Relaxed structures: Co4NiAl5

Biaxial strain was applied to Co4NiAl5 in the (001) plane. Positive strain is tensile. The atoms and the rest of the lattice relaxed, so that the only stress is the imposed one.

Co4NiAl5 (P4/m), -1.2% biaxial strain in the (001) plane, spin-polarized, relaxed in PBE (GPAW):
{"group": "P4/m", "cell": {"a": 6.341, "c": 2.911}, "sites": [["Al", "1a", 0, 0, 0], ["Al", "4j", 0.1963, 0.3989, 0], ["Co", "4k", 0.1022, 0.6995, 0.5], ["Ni", "1d", 0.5, 0.5, 0.5]]}

Co4NiAl5 (P4/m), -2.4% biaxial strain in the (001) plane, spin-polarized, relaxed in PBE (GPAW):
{"group": "P4/m", "cell": {"a": 6.264, "c": 2.96}, "sites": [["Al", "1a", 0, 0, 0], ["Al", "4j", 0.1966, 0.399, 0], ["Co", "4k", 0.1023, 0.6995, 0.5], ["Ni", "1d", 0.5, 0.5, 0.5]]}

Co4NiAl5 (P4/m), -3.6% biaxial strain in the (001) plane, spin-polarized, relaxed in PBE (GPAW):
{"group": "P4/m", "cell": {"a": 6.187, "c": 3.03}, "sites": [["Al", "1a", 0, 0, 0], ["Al", "4j", 0.1962, 0.3991, 0], ["Co", "4k", 0.1033, 0.6995, 0.5], ["Ni", "1d", 0.5, 0.5, 0.5]]}

Co4NiAl5 (P4/m), -3.6% biaxial strain in the (001) plane, other dimensions held, spin-polarized, relaxed in PBE (GPAW):
{"group": "P4/m", "cell": {"a": 6.187, "c": 2.862}, "sites": [["Al", "1a", 0, 0, 0], ["Al", "4j", 0.197, 0.3991, 0], ["Co", "4k", 0.1017, 0.6996, 0.5], ["Ni", "1d", 0.5, 0.5, 0.5]]}
